Relaxed structures: SrCl2

In SrCl2, a fraction x of the Cl atoms was replaced by Br. Every composition used one cell of 12 atoms with 8 of these sites, and the atoms and the lattice relaxed.

Sr4BrCl7 (P-43m), relaxed in PBEsol (Quantum ESPRESSO):
{"group": "P-43m", "cell": {"a": 6.96}, "sites": [["Br", "1b", 0.5, 0.5, 0.5], ["Cl", "1a", 0, 0, 0], ["Cl", "3c", 0, 0.5, 0.5], ["Cl", "3d", 0, 0, 0.5], ["Sr", "4e", 0.2464, 0.2464, 0.7536]]}

SrBrCl (F-43m), relaxed in r2SCAN (VASP):
{"group": "F-43m", "cell": {"a": 7.21}, "sites": [["Br", "4c", 0.25, 0.25, 0.25], ["Cl", "4d", 0.25, 0.25, 0.75], ["Sr", "4a", 0, 0, 0]]}

SrBrCl (F-43m), relaxed in PBEsol (Quantum ESPRESSO):
{"group": "F-43m", "cell": {"a": 7.115}, "sites": [["Br", "4c", 0.25, 0.25, 0.25], ["Cl", "4d", 0.25, 0.25, 0.75], ["Sr", "4a", 0, 0, 0]]}

Sr4Br7Cl (P-43m), relaxed in PBEsol (Quantum ESPRESSO):
{"group": "P-43m", "cell": {"a": 7.257}, "sites": [["Br", "1b", 0.5, 0.5, 0.5], ["Br", "3c", 0, 0.5, 0.5], ["Br", "3d", 0, 0, 0.5], ["Cl", "1a", 0, 0, 0], ["Sr", "4e", 0.2466, 0.2466, 0.7534]]}
